Computed properties of Sn4STe7 (Pm)

Sn4STe7 was built from Mo4STe7 (Pm; itself made from MoTe2 by substitution) by replacing Mo by Sn.

VASP relaxed the cell in rev-vdW-DF2, with PBE PAW potentials (S, Sn_d, Te), a 450 eV cutoff, Gaussian smearing of 0.1 eV.

Computing times, on virtual CPUs of a shared server
Method | k-points | One run
rev-vdW-DF2 (VASP) | 6×10×3 | 3 min on 16 CPUs
One run is the wall time to compute the 12-atom cell from scratch, at fixed geometry with those k-points, plus any analysis of its bands, orbitals and charges, which differs between methods.

The cell's proportions changed by 35% as it relaxed. A machine-learned potential finds that this structure, once disturbed, distorts and gains at least 30 meV per atom. The density of states is a broadened average over interpolated bands, and can be 20% or more from the value at the Fermi level itself. The formation energy's elemental references include the S8 molecule.

Monoclinic, Pm (No. 6), with a = 7.127 Å, b = 4.282 Å, c = 12.708 Å, β = 92.0°
S 1a (0.361, 0, 0.8697)
Sn 1a (0.308, 0, 0.2463), 1b (0.208, 1/2, 0.7630), 1b (0.812, 1/2, 0.2435), 1a (0.672, 0, 0.7604)
Te 1a (0.375, 0, 0.5815), 1b (0.143, 1/2, 0.1060), 1b (0.121, 1/2, 0.4207), 1b (0.881, 1/2, 0.5875), 1a (0.639, 0, 0.1093), 1a (0.622, 0, 0.4182), 1b (0.858, 1/2, 0.8938)

Formation energy (eV/atom): rev-vdW-DF2 gives −0.094
Volume per atom (Å³): rev-vdW-DF2 gives 32.30
Density of states within 0.4 eV of E_F (states/eV per atom): rev-vdW-DF2 gives 0.41

It has no band gap in rev-vdW-DF2, and the states at the Fermi level are mainly Te p.